Monoclinic Al2InGa5As7Sb from first principles

This crystal was built from In3Ga5P7Sb (Pm; itself made from GaP by substitution) by replacing P by As, then replacing 66.7% of the In by Al in an ordered pattern.

r2SCAN: meta-GGA DFT (VASP), gave the structure
HSE06: hybrid DFT (VASP), at the r2SCAN geometry
PBEsol: plane-wave DFT (GPAW), relaxed for itself

Computing times, on virtual CPUs of a shared Intel Xeon server
Method | k-points | One run
r2SCAN (VASP) | 4×6×2 | not given
r2SCAN (GPAW) | 4×6×2 | 3.4 min on 8 CPUs
PBEsol (GPAW) | 4×6×2 | 5.1 min on 2 CPUs
SCAN+rVV10 (VASP) | 4×6×2 | not given
HSE06 (VASP) | 2×4×1 | not given
M06-SX (VASP) | 2×4×1 | not given
One run is the wall time to compute the 16-atom cell from scratch, at fixed geometry with those k-points, plus any analysis of its bands, orbitals and charges, which differs between methods.

Spin-orbit coupling is left out of the properties listed below, though the crystal holds Sb.

The crystal is monoclinic, Pm (No. 6), with a = 7.083 Å, b = 4.088 Å, c = 13.612 Å, β = 100.2°. Its sites are As 1a (0.064, 0, 0.1899), 1a (0.815, 0, 0.4338), 1a (0.308, 0, 0.9400), 1b (0.561, 1/2, 0.1884), 1b (0.309, 1/2, 0.4304), 1b (0.077, 1/2, 0.6835), 1b (0.818, 1/2, 0.9534); Ga 1a (0.004, 0, 0.0081), 1a (0.751, 0, 0.2483), 1b (0.496, 1/2, 0.0031), 1b (0.248, 1/2, 0.2482), 1b (0.002, 1/2, 0.4968); Al 1a (0.496, 0, 0.4840), 1a (0.237, 0, 0.7540); In 1b (0.768, 1/2, 0.7597); Sb 1a (0.545, 0, 0.6784).

Band gap (eV): r2SCAN gives 0.03, HSE06 gives 0.42, PBEsol gives 0.00
Formation energy (eV/atom): r2SCAN gives −0.414, PBEsol gives −0.264
Volume per atom (Å³): r2SCAN gives 24.24, PBEsol gives 24.33

The r2SCAN gap is so narrow that the bands may be crossed or inverted. The tight-binding model GFN1-xTB has no result, as it failed a test of convergence.

At 0 K, the machine-learned potential MACE-MPA-0+D3(BJ) finds no imaginary vibration in a supercell of 32 atoms. Its r2SCAN energy of mixing from In3Ga5As7Sb and Al3Ga5As7Sb in the Pm structure is +6 meV/atom.